Relaxed structures: La6RuIr2Rh

In La6RuIr2Rh, one La atom in 18 (site 2 of 2) was replaced by Y, Zr or Hf. All runs used one cell of 30 atoms, in which the atoms and the lattice relaxed.

La6RuIr2Rh (R3), relaxed in r2SCAN:
{"group": "R3", "cell": {"a": 7.234, "c": 19.512}, "sites": [["Ir", "3a", 0, 0, 0.2498], ["Ir", "3a", 0, 0, 0.7517], ["La", "9b", 0.0006, 0.3305, 0.4986], ["La", "9b", 0.0018, 0.6715, 0.3334], ["Rh", "3a", 0, 0, 0.914], ["Ru", "3a", 0, 0, 0.4126]]}

La6RuIr2Rh (R3), relaxed in PBEsol:
{"group": "R3", "cell": {"a": 7.128, "c": 19.205}, "sites": [["Ir", "3a", 0, 0, 0.2517], ["Ir", "3a", 0, 0, 0.7535], ["La", "9b", 0.0008, 0.6652, 0.3333], ["La", "9b", 0.0088, 0.3376, 0.1652], ["Rh", "3a", 0, 0, 0.912], ["Ru", "3a", 0, 0, 0.4113]]}

La6RuIr2Rh (R3), relaxed in HSE06:
{"group": "R3", "cell": {"a": 7.234, "c": 19.464}, "sites": [["Ir", "3a", 0, 0, 0.2508], ["Ir", "3a", 0, 0, 0.7524], ["La", "9b", 0.0022, 0.6711, 0.3335], ["La", "9b", 0.0035, 0.3364, 0.1651], ["Rh", "3a", 0, 0, 0.9132], ["Ru", "3a", 0, 0, 0.412]]}

Y substituting for La (site 2 of 2) in La6RuIr2Rh (R3), 1 in 18, relaxed in r2SCAN:
30
Lattice="3.609 6.2465 -0.0056 3.6083 -6.2461 0.0035 0.0056 0.0144 -19.4689" pbc="T T T"
La 4.813 -4.123 -19.464
La 1.233 -2.079 -19.465
La 4.795 -0.002 -19.468
Ru 3.614 -2.073 -17.921
Ir 3.616 2.097 -17.802
La 2.426 -4.134 -16.233
La 5.993 -2.072 -16.225
La 2.429 -0.008 -16.24
Ir 3.614 -6.23 -14.578
Rh 3.62 2.088 -14.63
La 1.218 -2.032 -12.962
La 4.837 0.014 -12.927
La 1.202 2.064 -12.927
Ru 0.032 0.029 -11.452
Ir 3.6 -2.03 -11.285
La 2.423 -4.166 -9.754
La 6.027 -2.046 -9.76
Y 2.4 0.007 -9.757
Rh 3.583 -2.05 -8.169
Ir 3.588 2.051 -8.151
La 4.793 0.023 -6.501
La 1.232 2.048 -6.533
La 4.791 4.161 -6.544
Ru 3.603 2.077 -4.995
Ir 3.613 6.236 -4.857
La 2.415 0.017 -3.282
La 5.99 2.082 -3.303
La 2.42 4.138 -3.292
Rh 7.215 -0.002 -1.687
Ir 3.609 -2.086 -1.632

Y substituting for La (site 2 of 2) in La6RuIr2Rh (R3), 1 in 18, relaxed in PBEsol:
30
Lattice="3.5581 6.1561 -0.0044 3.5548 -6.1542 0.0034 0.0027 0.0125 -19.1671" pbc="T T T"
Ru 3.559 -2.042 -17.668
Ir 3.561 2.065 -17.491
La 2.426 -4.067 -15.985
La 5.877 -2.01 -15.977
La 2.376 -0.046 -15.989
Rh 3.562 2.057 -14.443
Ir 3.555 -6.138 -14.322
La 1.208 -2.041 -12.764
La 4.727 0.021 -12.729
La 1.201 2.069 -12.734
Ru 0.014 0.025 -11.291
Ir 3.543 -2.007 -11.085
Y 2.346 0.034 -9.605
La 5.934 2.006 -9.608
La 2.425 4.136 -9.614
Rh 3.536 -2.025 -8.075
Ir 3.541 2.024 -7.983
La 1.188 -2.025 -6.435
La 4.743 -0.016 -6.399
La 1.172 2.03 -6.431
Ru 3.552 2.053 -4.933
Ir 3.563 6.149 -4.745
La 2.422 0.023 -3.233
La 5.879 2.087 -3.249
La 2.369 4.042 -3.239
Rh 3.557 6.155 -1.705
Ir 3.556 -2.054 -1.567
La 4.748 0.019 -0.002
La 1.2 2.038 -0.002
La 4.725 4.1 -0.003

Y substituting for La (site 2 of 2) in La6RuIr2Rh (R3), 1 in 18, relaxed in HSE06:
30
Lattice="3.6067 6.2457 -0.0052 3.6084 -6.2467 0.0032 0.0054 0.0134 -19.419" pbc="T T T"
La 4.817 -4.129 -19.414
La 4.795 0.002 -19.417
Ru 3.613 -2.075 -17.88
Ir 3.615 2.095 -17.743
La 2.433 -4.138 -16.195
La 5.991 -2.068 -16.187
La 2.427 -0.016 -16.203
Rh 3.619 2.086 -14.607
Ir 3.613 -6.231 -14.521
La 1.22 -2.035 -12.93
La 4.832 0.009 -12.893
La 1.197 2.068 -12.894
Ru 0.031 0.027 -11.414
Ir 3.595 -2.029 -11.243
La 2.416 -4.171 -9.733
Y 2.395 0.014 -9.736
La 2.424 4.199 -9.742
Rh 3.582 -2.046 -8.167
Ir 3.586 2.049 -8.115
La 4.798 0.02 -6.484
La 1.228 2.046 -6.515
La 4.79 4.163 -6.527
Ru 3.602 2.078 -4.986
Ir 3.61 6.234 -4.836
La 2.42 0.01 -3.277
La 5.987 2.086 -3.298
La 2.413 4.132 -3.288
Rh 3.604 6.242 -1.706
Ir 3.609 -2.087 -1.608
La 1.222 -2.096 0.002

Zr substituting for La (site 2 of 2) in La6RuIr2Rh (R3), 1 in 18, relaxed in r2SCAN:
30
Lattice="3.5866 6.2195 -0.0358 3.5975 -6.2258 0.0087 0.0746 0.0704 -19.4525" pbc="T T T"
La 4.864 -4.057 -19.45
La 4.845 0.062 -19.464
La 1.285 -2.011 -19.446
Ru 3.678 -2.003 -17.897
Ir 3.668 2.153 -17.785
La 2.507 -4.055 -16.196
La 6.033 -1.993 -16.205
La 2.475 0.052 -16.229
Rh 3.678 2.138 -14.62
Ir 0.091 0.097 -14.499
La 1.323 -1.961 -12.941
La 4.89 0.099 -12.909
La 1.329 2.118 -12.866
Ru 0.253 0.072 -11.287
Ir 3.642 -1.898 -11.231
Zr 2.436 0.002 -9.783
La 2.481 4.207 -9.76
La 2.457 -4.15 -9.745
Ir 3.52 1.931 -8.263
Rh 3.501 -1.959 -8.243
La 1.192 1.992 -6.598
La 4.728 4.132 -6.607
La 4.734 -0.012 -6.514
Ru 3.554 2.052 -5.106
Ir 7.173 -0.032 -4.893
La 5.945 2.071 -3.352
La 2.394 0.01 -3.297
La 2.38 4.11 -3.324
Rh 7.17 -0.006 -1.73
Ir 3.583 -2.085 -1.641

Zr substituting for La (site 2 of 2) in La6RuIr2Rh (R3), 1 in 18, relaxed in PBEsol:
30
Lattice="3.5316 6.1328 -0.0327 3.5442 -6.1401 0.0079 0.068 0.0644 -19.1491" pbc="T T T"
La 4.794 0.089 -19.162
Ru 3.619 -1.982 -17.645
Ir 3.607 2.117 -17.472
La 5.912 -1.937 -15.953
La 2.417 0.006 -15.978
La 2.506 -3.998 -15.949
Rh 3.612 2.102 -14.436
Ir 0.085 0.094 -14.241
La 1.301 -1.983 -12.749
La 4.772 0.1 -12.707
La 1.318 2.125 -12.671
Ru 0.225 0.071 -11.152
Ir 3.578 -1.886 -11.039
Zr 2.38 0.024 -9.629
La 5.941 1.996 -9.629
La 2.476 4.14 -9.606
Rh 3.457 -1.941 -8.129
Ir 3.471 1.91 -8.09
La 4.675 -4.161 -6.486
La 4.678 4.105 -6.499
La 4.686 -0.048 -6.408
Ru 3.5 2.029 -5.032
Ir 7.068 -0.028 -4.777
La 5.832 2.077 -3.296
La 2.329 4.015 -3.27
La 2.403 0.015 -3.244
Rh 7.063 -0.008 -1.741
Ir 3.531 -2.056 -1.573
La 1.191 2.029 -0.01
La 4.682 4.086 -0.028

Zr substituting for La (site 2 of 2) in La6RuIr2Rh (R3), 1 in 18, relaxed in HSE06:
30
Lattice="3.5789 6.2117 -0.0377 3.5953 -6.2212 0.009 0.0787 0.0738 -19.4368" pbc="T T T"
La 4.869 -4.058 -19.434
La 1.283 -2.009 -19.431
La 4.846 0.069 -19.448
Ru 3.679 -1.999 -17.89
Ir 3.668 2.151 -17.761
La 2.519 -4.05 -16.187
La 6.032 -1.984 -16.199
La 2.476 0.048 -16.218
Rh 3.681 2.141 -14.625
Ir 0.1 0.101 -14.473
La 1.33 -1.96 -12.93
La 4.887 0.099 -12.898
La 1.332 2.127 -12.859
Ru 0.261 0.077 -11.283
Ir 3.632 -1.891 -11.208
Zr 2.421 0.014 -9.787
La 6.025 2.07 -9.774
La 2.48 4.205 -9.753
Rh 3.493 -1.942 -8.254
Ir 3.51 1.923 -8.246
La 1.187 1.984 -6.589
La 4.718 4.127 -6.603
La 4.736 -0.016 -6.509
Ru 3.55 2.045 -5.102
Ir 7.162 -0.04 -4.88
La 5.934 2.069 -3.353
La 2.398 -0.001 -3.299
La 2.369 4.096 -3.324
Rh 7.161 -0.012 -1.748
Ir 3.58 -2.087 -1.617

Hf substituting for La (site 2 of 2) in La6RuIr2Rh (R3), 1 in 18, relaxed in r2SCAN:
30
Lattice="3.5854 6.2167 -0.0345 3.5962 -6.223 0.0099 0.0676 0.0703 -19.4462" pbc="T T T"
La 4.838 0.062 -19.456
La 4.856 -4.056 -19.441
La 1.277 -2.011 -19.438
Ru 3.67 -2.005 -17.888
Ir 3.661 2.151 -17.775
La 2.502 -4.056 -16.187
La 6.022 -1.993 -16.192
La 2.467 0.05 -16.222
Rh 3.671 2.135 -14.609
Ir 0.084 0.096 -14.49
La 1.313 -1.962 -12.94
La 4.877 0.099 -12.897
La 1.326 2.108 -12.845
Ru 0.252 0.073 -11.275
Ir 3.627 -1.881 -11.221
Hf 2.435 -0.003 -9.774
La 2.478 4.22 -9.756
La 2.451 -4.143 -9.744
Ir 3.513 1.919 -8.281
Rh 3.486 -1.938 -8.242
La 1.196 1.981 -6.608
La 4.726 4.131 -6.612
La 4.734 -0.01 -6.506
Ru 3.553 2.051 -5.111
Ir 3.577 6.189 -4.901
La 5.945 2.071 -3.354
La 2.395 0.009 -3.294
La 2.38 4.105 -3.323
Rh 7.168 -0.007 -1.729
Ir 3.583 -2.085 -1.64

Hf substituting for La (site 2 of 2) in La6RuIr2Rh (R3), 1 in 18, relaxed in PBEsol:
30
Lattice="3.5306 6.1298 -0.0311 3.5413 -6.136 0.009 0.0607 0.0637 -19.1521" pbc="T T T"
La 4.785 0.089 -19.162
La 4.74 4.147 -19.178
Ru 3.609 -1.983 -17.644
Ir 3.599 2.115 -17.472
La 2.407 0.004 -15.979
La 2.499 -3.999 -15.949
La 5.9 -1.936 -15.949
Rh 3.603 2.098 -14.433
Ir 0.076 0.092 -14.24
La 1.291 -1.984 -12.753
La 4.757 0.1 -12.703
La 1.313 2.117 -12.661
Ru 0.222 0.071 -11.149
Ir 3.564 -1.872 -11.035
Hf 2.377 0.022 -9.624
La 5.937 1.996 -9.63
La 2.475 4.146 -9.607
Rh 3.443 -1.924 -8.133
Ir 3.466 1.902 -8.104
La 4.675 -4.165 -6.493
La 4.677 4.104 -6.504
La 4.685 -0.046 -6.404
Ru 3.498 2.029 -5.04
Ir 3.526 6.108 -4.784
La 5.83 2.078 -3.298
La 2.329 4.011 -3.27
La 2.404 0.014 -3.244
Rh 7.059 -0.007 -1.74
Ir 3.53 -2.056 -1.572
La 1.192 2.027 -0.009

Hf substituting for La (site 2 of 2) in La6RuIr2Rh (R3), 1 in 18, relaxed in HSE06:
30
Lattice="3.578 6.2098 -0.0334 3.595 -6.2196 0.0098 0.0649 0.0684 -19.436" pbc="T T T"
La 4.855 -4.063 -19.43
La 1.269 -2.015 -19.429
La 4.833 0.062 -19.443
Ru 3.665 -2.008 -17.886
Ir 3.655 2.143 -17.755
La 2.506 -4.058 -16.184
La 6.016 -1.991 -16.191
La 2.462 0.039 -16.216
Rh 3.666 2.132 -14.619
Ir 0.083 0.093 -14.471
La 1.31 -1.967 -12.934
La 4.865 0.093 -12.891
La 1.317 2.113 -12.847
Ru 0.243 0.074 -11.283
Ir 3.614 -1.884 -11.203
Hf 2.417 0.009 -9.778
La 6.017 2.071 -9.772
La 2.473 4.215 -9.752
Rh 3.483 -1.926 -8.253
Ir 3.505 1.917 -8.257
La 1.194 1.978 -6.593
La 4.719 4.128 -6.604
La 4.739 -0.011 -6.5
Ru 3.552 2.045 -5.1
Ir 3.57 6.178 -4.886
La 5.936 2.069 -3.351
La 2.401 -0.003 -3.296
La 2.37 4.093 -3.32
Rh 7.161 -0.013 -1.742
Ir 3.581 -2.088 -1.614
